Relaxed structures from a DFT study of Pt on Ge's site in Ge (Fd-3m)

They can include metastable forms and reference structures, such as a clean host or a free molecule. Learned potentials proposed many of the starting structures, and made any amorphous part.

A periodic cell (Ge53Pt), relaxed in r2SCAN:
54
Lattice="8.5147 -8.5147 0 8.5147 0 8.5147 0 -8.5147 8.5147" pbc="T T T"
Ge 7.849 -6.453 2.009
Ge 2.071 -0.656 2.009
Ge 4.97 -3.543 2.125
Ge 9.226 -10.625 3.481
Ge 6.398 -7.801 3.484
Ge 3.55 -4.963 3.535
Ge 7.811 -9.217 4.91
Ge 4.98 -6.382 4.941
Ge 10.638 -6.392 4.918
Ge 2.13 -3.54 4.945
Ge 7.803 -3.549 4.955
Ge 4.96 -0.714 4.953
Ge 9.281 -13.48 6.434
Ge 6.409 -10.623 6.358
Ge 12.054 -10.64 6.371
Ge 9.223 -7.806 6.356
Ge 3.562 -7.744 6.428
Ge 6.392 -4.973 6.37
Ge 7.827 -12.035 7.786
Ge 5 -9.203 7.783
Ge 10.637 -9.219 7.786
Ge 7.812 -6.391 7.786
Ge 13.449 -6.398 7.789
Ge 4.962 -3.553 7.762
Ge 10.628 -3.575 7.79
Ge 2.226 -6.311 7.975
Ge 7.706 -0.785 8.019
Pt 9.228 -16.315 9.047
Ge 6.384 -13.477 9.148
Ge 3.555 -10.642 9.146
Ge 9.234 -10.627 9.235
Ge 6.403 -7.795 9.235
Ge 12.047 -7.814 9.234
Ge 9.216 -4.981 9.234
Ge 12.149 -13.395 9.257
Ge 14.801 -10.742 9.264
Ge 10.666 -12.028 10.654
Ge 7.822 -9.207 10.655
Ge 13.445 -9.247 10.657
Ge 5.001 -6.364 10.653
Ge 10.631 -6.399 10.653
Ge 7.782 -3.584 10.657
Ge 12.048 -16.319 11.999
Ge 9.228 -13.502 11.994
Ge 14.923 -13.506 12.128
Ge 6.389 -10.64 12.053
Ge 12.038 -10.621 12.129
Ge 9.227 -7.802 12.114
Ge 13.483 -12.061 13.495
Ge 10.631 -9.199 13.567
Ge 7.826 -6.402 13.567
Ge 12.043 -13.498 14.871
Ge 14.9 -16.361 14.955
Ge 9.184 -10.631 14.96

A periodic cell (Ge53Pt, charge +2), relaxed in r2SCAN:
54
Lattice="8.5147 -8.5147 0 8.5147 0 8.5147 0 -8.5147 8.5147" pbc="T T T"
Ge 7.723 -6.475 2.101
Ge 2.184 -0.623 2.072
Ge 4.97 -3.546 2.156
Ge 9.239 -10.594 3.506
Ge 3.548 -4.972 3.548
Ge 6.332 -7.845 3.553
Ge 7.805 -9.211 4.96
Ge 4.955 -6.364 4.995
Ge 10.65 -6.4 4.957
Ge 7.807 -3.555 4.97
Ge 2.137 -3.533 4.968
Ge 4.986 -0.723 4.983
Ge 9.285 -13.536 6.428
Ge 6.439 -10.679 6.358
Ge 12.065 -10.631 6.383
Ge 3.611 -7.868 6.372
Ge 9.23 -7.805 6.372
Ge 6.4 -4.972 6.388
Ge 7.838 -12.087 7.808
Ge 5.045 -9.249 7.796
Ge 10.633 -9.226 7.81
Ge 7.826 -6.381 7.812
Ge 13.421 -6.364 7.796
Ge 4.972 -3.541 7.792
Ge 10.632 -3.534 7.809
Ge 2.244 -6.457 7.884
Ge 7.722 -0.645 7.904
Pt 9.217 -16.29 9.206
Ge 6.36 -13.482 9.178
Ge 12.133 -13.483 9.219
Ge 9.242 -10.665 9.22
Ge 3.582 -10.639 9.175
Ge 14.855 -10.645 9.229
Ge 6.435 -7.819 9.219
Ge 12.036 -7.796 9.218
Ge 9.225 -4.948 9.224
Ge 10.657 -12.101 10.638
Ge 5.04 -6.377 10.649
Ge 7.804 -3.514 10.646
Ge 7.834 -9.238 10.659
Ge 13.421 -9.235 10.656
Ge 10.63 -6.376 10.659
Ge 12.111 -16.275 12.048
Ge 9.224 -13.53 12.018
Ge 14.944 -13.465 12.075
Ge 12.039 -10.673 12.073
Ge 6.398 -10.638 12.061
Ge 9.234 -7.808 12.068
Ge 13.489 -12.068 13.488
Ge 10.636 -9.23 13.507
Ge 7.835 -6.382 13.509
Ge 14.866 -16.259 14.895
Ge 12.027 -13.458 14.871
Ge 9.199 -10.593 14.947

A periodic cell (Ge53Pt, charge -2), relaxed in r2SCAN:
54
Lattice="8.5147 -8.5147 0 8.5147 0 8.5147 0 -8.5147 8.5147" pbc="T T T"
Ge 4.96 -3.547 2.071
Ge 7.939 -6.55 2.18
Ge 1.991 -0.523 2.175
Ge 3.553 -4.945 3.542
Ge 9.236 -10.603 3.553
Ge 6.385 -7.79 3.567
Ge 4.96 -0.715 4.95
Ge 7.777 -9.24 4.981
Ge 4.954 -6.376 4.958
Ge 10.664 -6.347 4.993
Ge 2.118 -3.543 4.951
Ge 7.795 -3.541 4.952
Ge 9.286 -13.484 6.393
Ge 6.37 -10.653 6.425
Ge 12.073 -10.662 6.391
Ge 9.218 -7.796 6.384
Ge 3.54 -7.74 6.386
Ge 6.356 -4.939 6.391
Ge 7.821 -12.092 7.803
Ge 4.934 -9.2 7.8
Ge 10.643 -9.227 7.798
Ge 7.791 -6.368 7.8
Ge 13.501 -6.396 7.796
Ge 10.614 -3.494 7.808
Ge 2.084 -6.441 7.86
Ge 4.958 -3.542 7.852
Ge 7.823 -0.638 7.851
Pt 9.214 -16.319 9.164
Ge 6.469 -13.572 9.245
Ge 12.035 -13.503 9.162
Ge 9.227 -10.652 9.237
Ge 14.915 -10.604 9.16
Ge 6.369 -7.789 9.238
Ge 12.068 -7.805 9.234
Ge 9.21 -4.941 9.238
Ge 3.457 -10.54 9.256
Ge 10.649 -12.098 10.636
Ge 7.802 -9.217 10.645
Ge 13.508 -9.229 10.637
Ge 4.932 -6.361 10.64
Ge 10.634 -6.38 10.643
Ge 7.792 -3.488 10.634
Ge 12.054 -16.307 12.091
Ge 9.207 -13.5 12.072
Ge 14.909 -13.466 12.052
Ge 6.365 -10.657 12.05
Ge 12.046 -10.63 12.055
Ge 9.217 -7.796 12.089
Ge 13.476 -12.051 13.472
Ge 10.638 -9.223 13.512
Ge 7.795 -6.367 13.509
Ge 14.884 -16.368 14.885
Ge 12.069 -13.445 14.946
Ge 9.149 -10.626 14.904

A periodic cell (Ge53Pt, charge -1, atomic moments summing to 0.6 μB), relaxed in r2SCAN:
54
Lattice="8.5147 -8.5147 0 8.5147 0 8.5147 0 -8.5147 8.5147" pbc="T T T"
Ge 7.887 -6.505 2.056
Ge 4.959 -3.54 2.115
Ge 2.015 -0.59 2.056
Ge 9.235 -10.602 3.51
Ge 6.397 -7.782 3.519
Ge 3.544 -4.951 3.551
Ge 7.792 -9.222 4.938
Ge 4.968 -6.38 4.95
Ge 10.641 -6.374 4.943
Ge 2.113 -3.533 4.952
Ge 7.806 -3.541 4.959
Ge 4.956 -0.7 4.957
Ge 9.289 -13.475 6.425
Ge 6.39 -10.632 6.387
Ge 12.056 -10.641 6.38
Ge 9.216 -7.798 6.37
Ge 3.554 -7.729 6.415
Ge 6.375 -4.955 6.38
Ge 7.821 -12.057 7.797
Ge 4.967 -9.198 7.792
Ge 10.634 -9.217 7.799
Ge 7.799 -6.378 7.798
Ge 13.466 -6.393 7.794
Ge 4.957 -3.542 7.798
Ge 10.618 -3.539 7.798
Ge 2.181 -6.345 7.924
Ge 7.752 -0.721 7.965
Pt 9.23 -16.297 9.07
Ge 6.412 -13.511 9.197
Ge 12.106 -13.427 9.233
Ge 14.84 -10.686 9.231
Ge 3.508 -10.596 9.197
Ge 9.224 -10.635 9.244
Ge 6.383 -7.79 9.241
Ge 12.053 -7.804 9.241
Ge 9.21 -4.958 9.242
Ge 10.647 -12.058 10.659
Ge 7.807 -9.207 10.659
Ge 13.469 -9.233 10.66
Ge 4.964 -6.365 10.659
Ge 10.627 -6.386 10.657
Ge 7.784 -3.538 10.659
Ge 12.032 -16.327 12.032
Ge 9.199 -13.511 12.024
Ge 14.916 -13.492 12.104
Ge 6.375 -10.643 12.066
Ge 12.031 -10.618 12.104
Ge 9.218 -7.796 12.114
Ge 13.475 -12.054 13.485
Ge 10.629 -9.202 13.56
Ge 7.811 -6.386 13.56
Ge 14.893 -16.369 14.94
Ge 12.047 -13.476 14.898
Ge 9.159 -10.622 14.95

A periodic cell (Ge127Pt), relaxed in r2SCAN:
128
Lattice="11.353 -11.353 0 11.353 0 11.353 0 -11.353 11.353" pbc="T T T"
Ge 10.699 -9.31 2.024
Ge 2.057 -0.64 2.023
Ge 7.815 -6.396 2.131
Ge 4.957 -3.538 2.131
Ge 12.056 -13.454 3.494
Ge 9.241 -10.65 3.502
Ge 6.384 -7.806 3.542
Ge 3.547 -4.969 3.542
Ge 10.639 -12.065 4.944
Ge 7.814 -9.228 4.942
Ge 13.484 -9.224 4.946
Ge 10.647 -6.4 4.937
Ge 2.124 -3.537 4.939
Ge 4.955 -0.707 4.94
Ge 4.965 -6.388 4.966
Ge 7.805 -3.547 4.966
Ge 12.069 -16.315 6.385
Ge 9.23 -13.478 6.382
Ge 14.897 -13.48 6.363
Ge 6.393 -10.638 6.383
Ge 12.061 -10.645 6.367
Ge 3.55 -7.803 6.395
Ge 9.227 -7.809 6.363
Ge 6.385 -4.968 6.38
Ge 10.647 -14.899 7.799
Ge 7.81 -12.06 7.797
Ge 13.481 -12.063 7.787
Ge 4.972 -9.219 7.809
Ge 10.644 -9.225 7.787
Ge 16.315 -9.228 7.798
Ge 2.135 -6.389 7.816
Ge 7.81 -6.392 7.788
Ge 13.479 -6.39 7.8
Ge 4.961 -3.544 7.788
Ge 10.638 -3.541 7.821
Ge 7.806 -0.717 7.817
Ge 9.23 -16.316 9.223
Ge 14.907 -16.313 9.223
Ge 6.394 -13.478 9.221
Ge 12.067 -13.478 9.219
Ge 17.728 -13.488 9.223
Ge 9.23 -10.64 9.219
Ge 14.895 -10.648 9.219
Ge 6.396 -7.8 9.223
Ge 12.058 -7.811 9.219
Ge 9.219 -4.977 9.224
Ge 12.109 -19.176 9.284
Ge 3.545 -10.597 9.273
Ge 10.658 -17.732 10.638
Ge 7.816 -14.893 10.644
Ge 13.485 -14.896 10.64
Ge 10.646 -12.061 10.639
Ge 16.312 -12.065 10.641
Ge 4.98 -12.05 10.635
Ge 7.813 -9.222 10.64
Ge 13.48 -9.227 10.639
Ge 19.143 -9.234 10.636
Ge 10.641 -6.393 10.64
Ge 16.311 -6.393 10.645
Ge 5.015 -6.341 10.632
Ge 7.756 -3.595 10.631
Ge 13.47 -3.558 10.64
Ge 2.22 -9.155 10.806
Ge 10.555 -0.778 10.839
Pt 12.068 -21.99 11.897
Ge 9.238 -19.176 12.024
Ge 6.387 -16.32 12.041
Ge 3.534 -13.465 12.024
Ge 15.002 -19.061 12.075
Ge 12.071 -16.313 12.07
Ge 17.739 -16.32 12.075
Ge 20.47 -13.585 12.085
Ge 9.231 -13.476 12.072
Ge 14.897 -13.48 12.071
Ge 17.73 -10.652 12.07
Ge 6.395 -10.636 12.07
Ge 12.062 -10.643 12.067
Ge 9.227 -7.808 12.071
Ge 14.894 -7.811 12.071
Ge 12.054 -4.975 12.07
Ge 13.502 -17.724 13.484
Ge 10.652 -14.895 13.485
Ge 16.315 -14.901 13.488
Ge 7.812 -12.055 13.485
Ge 13.479 -12.06 13.491
Ge 19.132 -12.085 13.493
Ge 4.987 -9.204 13.486
Ge 10.646 -9.227 13.491
Ge 16.312 -9.232 13.485
Ge 7.808 -6.388 13.489
Ge 13.474 -6.393 13.485
Ge 10.623 -3.568 13.489
Ge 14.874 -21.989 14.847
Ge 12.071 -19.195 14.841
Ge 17.755 -19.157 14.925
Ge 9.225 -16.318 14.895
Ge 14.901 -16.308 14.925
Ge 20.576 -16.338 14.927
Ge 6.388 -13.481 14.895
Ge 12.062 -13.477 14.919
Ge 17.717 -13.486 14.928
Ge 9.23 -10.644 14.919
Ge 14.895 -10.644 14.919
Ge 12.062 -7.81 14.919
Ge 16.323 -17.738 16.329
Ge 13.482 -14.888 16.343
Ge 19.156 -14.903 16.328
Ge 10.649 -12.058 16.341
Ge 16.306 -12.062 16.346
Ge 7.818 -9.226 16.344
Ge 13.475 -9.231 16.34
Ge 10.644 -6.4 16.346
Ge 17.732 -22.001 17.738
Ge 14.896 -19.163 17.734
Ge 12.061 -16.326 17.739
Ge 9.221 -13.486 17.748
Ge 20.593 -19.176 17.786
Ge 17.739 -16.32 17.752
Ge 14.883 -13.465 17.787
Ge 12.062 -10.644 17.78
Ge 19.159 -17.741 19.168
Ge 16.318 -14.9 19.169
Ge 13.468 -12.043 19.23
Ge 10.66 -9.24 19.229
Ge 20.591 -22.036 20.639
Ge 17.729 -19.162 20.574
Ge 14.895 -16.326 20.576
Ge 12.023 -13.456 20.648

A periodic cell (Ge127Pt, charge -2), relaxed in r2SCAN:
128
Lattice="11.353 -11.353 0 11.353 0 11.353 0 -11.353 11.353" pbc="T T T"
Ge 7.845 -6.428 2.109
Ge 4.93 -3.506 2.109
Ge 10.779 -9.396 2.168
Ge 2.001 -0.53 2.172
Ge 6.394 -7.805 3.547
Ge 3.547 -4.955 3.544
Ge 12.076 -13.453 3.552
Ge 9.225 -10.642 3.568
Ge 10.628 -12.078 4.979
Ge 7.8 -9.229 4.967
Ge 13.505 -9.203 4.983
Ge 4.97 -6.38 4.954
Ge 10.652 -6.388 4.96
Ge 7.802 -3.556 4.951
Ge 2.123 -3.544 4.96
Ge 4.976 -0.705 4.968
Ge 12.075 -16.312 6.384
Ge 9.222 -13.487 6.411
Ge 14.905 -13.485 6.383
Ge 6.395 -10.634 6.383
Ge 12.065 -10.641 6.378
Ge 3.554 -7.8 6.377
Ge 9.221 -7.802 6.383
Ge 6.387 -4.968 6.389
Ge 10.645 -14.915 7.81
Ge 7.795 -12.061 7.809
Ge 13.483 -12.061 7.799
Ge 4.977 -9.225 7.782
Ge 10.647 -9.223 7.799
Ge 16.335 -9.221 7.81
Ge 2.128 -6.386 7.79
Ge 7.809 -6.388 7.811
Ge 13.486 -6.367 7.813
Ge 4.965 -3.546 7.81
Ge 10.645 -3.549 7.788
Ge 7.794 -0.711 7.776
Ge 12.122 -19.175 9.224
Ge 9.238 -16.34 9.242
Ge 14.907 -16.332 9.223
Ge 6.375 -13.473 9.239
Ge 12.067 -13.486 9.226
Ge 17.748 -13.487 9.222
Ge 3.555 -10.593 9.206
Ge 9.222 -10.639 9.226
Ge 14.907 -10.646 9.226
Ge 6.378 -7.801 9.223
Ge 12.061 -7.797 9.227
Ge 9.22 -4.956 9.224
Ge 10.669 -17.783 10.637
Ge 7.808 -14.904 10.639
Ge 13.483 -14.912 10.643
Ge 10.645 -12.063 10.641
Ge 16.332 -12.062 10.644
Ge 4.936 -12.042 10.632
Ge 7.797 -9.223 10.645
Ge 13.486 -9.22 10.64
Ge 19.192 -9.243 10.631
Ge 10.645 -6.373 10.645
Ge 16.321 -6.378 10.638
Ge 13.458 -3.498 10.638
Ge 2.117 -9.274 10.674
Ge 4.973 -6.382 10.655
Ge 7.8 -3.552 10.654
Ge 10.65 -0.657 10.666
Pt 12.061 -22 11.986
Ge 14.898 -19.17 12.004
Ge 17.74 -16.319 12.036
Ge 20.582 -13.467 12.002
Ge 9.323 -19.263 12.08
Ge 6.388 -16.319 12.062
Ge 12.071 -16.346 12.066
Ge 9.225 -13.484 12.069
Ge 14.908 -13.489 12.062
Ge 3.453 -13.374 12.083
Ge 6.365 -10.637 12.066
Ge 12.065 -10.641 12.066
Ge 17.763 -10.648 12.066
Ge 9.22 -7.797 12.064
Ge 14.905 -7.8 12.068
Ge 12.056 -4.938 12.066
Ge 13.493 -17.781 13.471
Ge 10.652 -14.912 13.472
Ge 16.33 -14.914 13.477
Ge 7.798 -12.056 13.473
Ge 13.487 -12.066 13.479
Ge 19.19 -12.074 13.474
Ge 4.941 -9.209 13.475
Ge 10.642 -9.219 13.48
Ge 16.331 -9.229 13.473
Ge 7.8 -6.368 13.477
Ge 13.477 -6.372 13.472
Ge 10.636 -3.499 13.47
Ge 14.908 -21.993 14.927
Ge 12.058 -19.183 14.907
Ge 17.737 -19.159 14.891
Ge 9.227 -16.332 14.896
Ge 14.894 -16.334 14.89
Ge 20.589 -16.302 14.889
Ge 6.38 -13.481 14.898
Ge 12.063 -13.488 14.902
Ge 17.746 -13.477 14.891
Ge 9.222 -10.644 14.903
Ge 14.907 -10.642 14.903
Ge 12.065 -7.797 14.902
Ge 16.322 -17.74 16.318
Ge 13.486 -14.909 16.319
Ge 19.162 -14.895 16.317
Ge 10.651 -12.058 16.318
Ge 16.328 -12.064 16.32
Ge 7.803 -9.218 16.319
Ge 13.477 -9.228 16.318
Ge 10.644 -6.373 16.318
Ge 17.733 -22.001 17.734
Ge 20.59 -19.162 17.744
Ge 12.056 -16.327 17.736
Ge 17.741 -16.317 17.741
Ge 9.219 -13.489 17.726
Ge 14.893 -13.474 17.744
Ge 14.909 -19.147 17.767
Ge 12.063 -10.643 17.757
Ge 19.164 -17.74 19.157
Ge 16.319 -14.895 19.158
Ge 13.481 -12.06 19.182
Ge 10.646 -9.225 19.181
Ge 20.566 -22.046 20.552
Ge 17.755 -19.162 20.592
Ge 14.89 -16.293 20.597
Ge 12.004 -13.464 20.574

A periodic cell (Ge127Pt, charge -1, atomic moments summing to 0.6 μB), relaxed in r2SCAN:
128
Lattice="11.353 -11.353 0 11.353 0 11.353 0 -11.353 11.353" pbc="T T T"
Ge 10.74 -9.353 2.082
Ge 7.83 -6.411 2.119
Ge 4.945 -3.52 2.12
Ge 2.021 -0.591 2.083
Ge 12.069 -13.455 3.524
Ge 9.237 -10.641 3.533
Ge 6.391 -7.806 3.543
Ge 3.548 -4.961 3.543
Ge 10.651 -6.394 4.948
Ge 2.124 -3.542 4.949
Ge 10.633 -12.073 4.957
Ge 7.809 -9.229 4.954
Ge 13.494 -9.214 4.96
Ge 4.969 -6.384 4.959
Ge 7.806 -3.549 4.96
Ge 4.965 -0.704 4.953
Ge 12.073 -16.311 6.384
Ge 9.228 -13.48 6.398
Ge 14.9 -13.481 6.372
Ge 6.396 -10.634 6.384
Ge 12.062 -10.644 6.365
Ge 3.554 -7.799 6.387
Ge 9.226 -7.806 6.372
Ge 6.387 -4.966 6.384
Ge 10.647 -14.905 7.804
Ge 7.804 -12.059 7.804
Ge 13.479 -12.06 7.79
Ge 4.978 -9.219 7.796
Ge 10.647 -9.226 7.791
Ge 16.322 -9.226 7.805
Ge 2.133 -6.381 7.802
Ge 7.811 -6.39 7.798
Ge 13.479 -6.381 7.806
Ge 4.962 -3.544 7.798
Ge 10.64 -3.544 7.809
Ge 7.799 -0.714 7.802
Ge 9.233 -16.324 9.233
Ge 14.906 -16.318 9.226
Ge 6.385 -13.474 9.232
Ge 12.068 -13.479 9.223
Ge 17.735 -13.488 9.226
Ge 3.554 -10.587 9.242
Ge 9.228 -10.638 9.223
Ge 14.898 -10.649 9.223
Ge 6.391 -7.8 9.226
Ge 12.057 -7.806 9.224
Ge 9.219 -4.969 9.227
Ge 12.12 -19.166 9.253
Ge 10.665 -17.753 10.637
Ge 7.812 -14.896 10.643
Ge 13.482 -14.901 10.645
Ge 10.647 -12.06 10.642
Ge 16.321 -12.061 10.646
Ge 4.96 -12.042 10.634
Ge 7.807 -9.224 10.645
Ge 13.48 -9.226 10.641
Ge 19.164 -9.239 10.636
Ge 4.999 -6.356 10.644
Ge 10.645 -6.384 10.646
Ge 16.314 -6.389 10.643
Ge 7.776 -3.576 10.644
Ge 13.465 -3.534 10.64
Ge 2.186 -9.188 10.735
Ge 10.595 -0.731 10.761
Pt 12.073 -21.985 11.918
Ge 9.28 -19.217 12.048
Ge 14.961 -19.103 12.047
Ge 3.494 -13.421 12.049
Ge 6.386 -16.319 12.051
Ge 12.071 -16.329 12.071
Ge 17.741 -16.318 12.061
Ge 9.23 -13.479 12.073
Ge 14.905 -13.485 12.069
Ge 20.519 -13.534 12.051
Ge 17.747 -10.651 12.073
Ge 6.381 -10.636 12.072
Ge 12.063 -10.643 12.071
Ge 9.222 -7.801 12.069
Ge 14.896 -7.808 12.072
Ge 12.055 -4.957 12.073
Ge 13.498 -17.748 13.483
Ge 10.653 -14.903 13.482
Ge 16.324 -14.906 13.488
Ge 7.807 -12.055 13.482
Ge 13.485 -12.065 13.487
Ge 19.161 -12.08 13.489
Ge 4.964 -9.207 13.486
Ge 10.643 -9.222 13.488
Ge 16.32 -9.231 13.481
Ge 7.802 -6.38 13.487
Ge 13.474 -6.384 13.482
Ge 10.629 -3.537 13.486
Ge 14.884 -21.998 14.882
Ge 12.062 -19.191 14.871
Ge 17.746 -19.16 14.914
Ge 9.226 -16.326 14.896
Ge 14.899 -16.319 14.912
Ge 20.581 -16.322 14.912
Ge 6.384 -13.48 14.898
Ge 12.064 -13.482 14.914
Ge 17.732 -13.48 14.916
Ge 9.226 -10.643 14.915
Ge 14.901 -10.644 14.914
Ge 12.062 -7.804 14.915
Ge 16.321 -17.74 16.328
Ge 13.485 -14.897 16.336
Ge 19.16 -14.9 16.329
Ge 10.651 -12.057 16.332
Ge 16.316 -12.064 16.339
Ge 7.812 -9.222 16.338
Ge 13.477 -9.229 16.332
Ge 10.642 -6.388 16.337
Ge 17.731 -22.002 17.739
Ge 12.056 -16.326 17.74
Ge 9.22 -13.485 17.741
Ge 14.899 -19.158 17.751
Ge 20.594 -19.172 17.774
Ge 17.74 -16.32 17.75
Ge 14.886 -13.467 17.774
Ge 12.063 -10.643 17.773
Ge 19.162 -17.741 19.167
Ge 16.319 -14.898 19.167
Ge 13.474 -12.048 19.215
Ge 10.657 -9.234 19.215
Ge 20.579 -22.043 20.603
Ge 17.74 -19.163 20.584
Ge 14.893 -16.315 20.586
Ge 12.015 -13.461 20.617

A periodic cell (Ge127Pt), relaxed in r2SCAN:
128
Lattice="11.353 -11.353 0 11.353 0 11.353 0 -11.353 11.353" pbc="T T T"
Ge 10.677 -9.26 2.111
Ge 7.799 -6.384 2.134
Ge 4.963 -3.542 2.129
Ge 2.076 -0.654 2.064
Ge 12.063 -13.465 3.528
Ge 9.223 -10.639 3.543
Ge 6.381 -7.804 3.548
Ge 3.544 -4.964 3.542
Ge 10.641 -12.063 4.957
Ge 7.801 -9.219 4.969
Ge 13.481 -9.224 4.957
Ge 4.963 -6.381 4.967
Ge 10.635 -6.385 4.97
Ge 2.13 -3.541 4.959
Ge 7.802 -3.545 4.967
Ge 4.961 -0.71 4.959
Ge 12.063 -16.32 6.387
Ge 9.228 -13.485 6.387
Ge 14.899 -13.479 6.381
Ge 6.386 -10.649 6.386
Ge 12.062 -10.644 6.377
Ge 3.551 -7.804 6.393
Ge 9.222 -7.806 6.386
Ge 6.386 -4.966 6.383
Ge 10.648 -14.903 7.808
Ge 7.81 -12.063 7.805
Ge 13.48 -12.062 7.802
Ge 4.976 -9.22 7.807
Ge 10.645 -9.228 7.801
Ge 16.318 -9.229 7.809
Ge 2.136 -6.384 7.811
Ge 7.804 -6.385 7.804
Ge 13.476 -6.39 7.805
Ge 10.638 -3.555 7.808
Ge 4.966 -3.547 7.8
Ge 7.802 -0.716 7.811
Ge 12.075 -19.174 9.246
Ge 9.231 -16.324 9.23
Ge 14.903 -16.317 9.227
Ge 6.392 -13.483 9.226
Ge 12.066 -13.482 9.224
Ge 17.734 -13.483 9.228
Ge 3.549 -10.642 9.231
Ge 9.227 -10.643 9.224
Ge 14.898 -10.647 9.227
Ge 6.39 -7.804 9.228
Ge 12.059 -7.809 9.225
Ge 9.223 -4.971 9.227
Ge 7.811 -14.902 10.646
Ge 13.482 -14.902 10.649
Ge 4.968 -12.064 10.644
Ge 10.648 -12.063 10.644
Ge 7.809 -9.226 10.647
Ge 13.478 -9.228 10.646
Ge 4.975 -6.381 10.639
Ge 10.644 -6.389 10.648
Ge 16.318 -6.391 10.646
Ge 7.799 -3.555 10.638
Ge 13.479 -3.545 10.645
Ge 10.647 -17.75 10.651
Ge 16.316 -12.064 10.65
Ge 2.124 -9.26 10.685
Ge 19.166 -9.228 10.651
Ge 10.676 -0.699 10.688
Pt 12.04 -21.97 12.04
Ge 9.234 -19.17 12.076
Ge 14.903 -19.158 12.064
Ge 6.384 -16.319 12.057
Ge 12.065 -16.325 12.066
Ge 17.739 -16.32 12.073
Ge 3.535 -13.469 12.06
Ge 9.228 -13.48 12.065
Ge 14.899 -13.484 12.069
Ge 20.575 -13.483 12.064
Ge 6.386 -10.642 12.065
Ge 12.061 -10.645 12.07
Ge 17.74 -10.645 12.066
Ge 9.224 -7.805 12.068
Ge 14.897 -7.809 12.065
Ge 12.058 -4.964 12.065
Ge 13.484 -17.745 13.485
Ge 10.647 -14.902 13.483
Ge 16.319 -14.905 13.488
Ge 7.81 -12.059 13.483
Ge 13.482 -12.064 13.49
Ge 19.16 -12.066 13.485
Ge 4.967 -9.22 13.484
Ge 10.643 -9.224 13.489
Ge 16.317 -9.229 13.484
Ge 7.806 -6.386 13.488
Ge 13.477 -6.388 13.481
Ge 10.639 -3.545 13.485
Ge 14.887 -21.996 14.881
Ge 12.056 -19.16 14.896
Ge 17.742 -19.158 14.908
Ge 9.221 -16.318 14.899
Ge 14.9 -16.322 14.908
Ge 20.577 -16.321 14.909
Ge 6.385 -13.477 14.897
Ge 12.061 -13.483 14.907
Ge 17.738 -13.485 14.906
Ge 9.227 -10.645 14.909
Ge 14.899 -10.642 14.909
Ge 12.063 -7.805 14.908
Ge 16.321 -17.741 16.327
Ge 13.482 -14.901 16.327
Ge 19.157 -14.903 16.327
Ge 10.647 -12.063 16.331
Ge 16.32 -12.065 16.325
Ge 7.808 -9.225 16.327
Ge 13.481 -9.225 16.331
Ge 10.643 -6.388 16.328
Ge 17.738 -21.996 17.741
Ge 14.899 -19.162 17.74
Ge 12.062 -16.32 17.738
Ge 17.739 -16.322 17.749
Ge 9.222 -13.483 17.745
Ge 14.903 -13.484 17.748
Ge 20.578 -19.159 17.751
Ge 12.062 -10.642 17.753
Ge 19.159 -17.741 19.17
Ge 16.319 -14.904 19.17
Ge 13.483 -12.065 19.17
Ge 10.644 -9.225 19.177
Ge 20.591 -22.008 20.599
Ge 17.74 -19.164 20.583
Ge 14.896 -16.326 20.581
Ge 12.056 -13.478 20.586
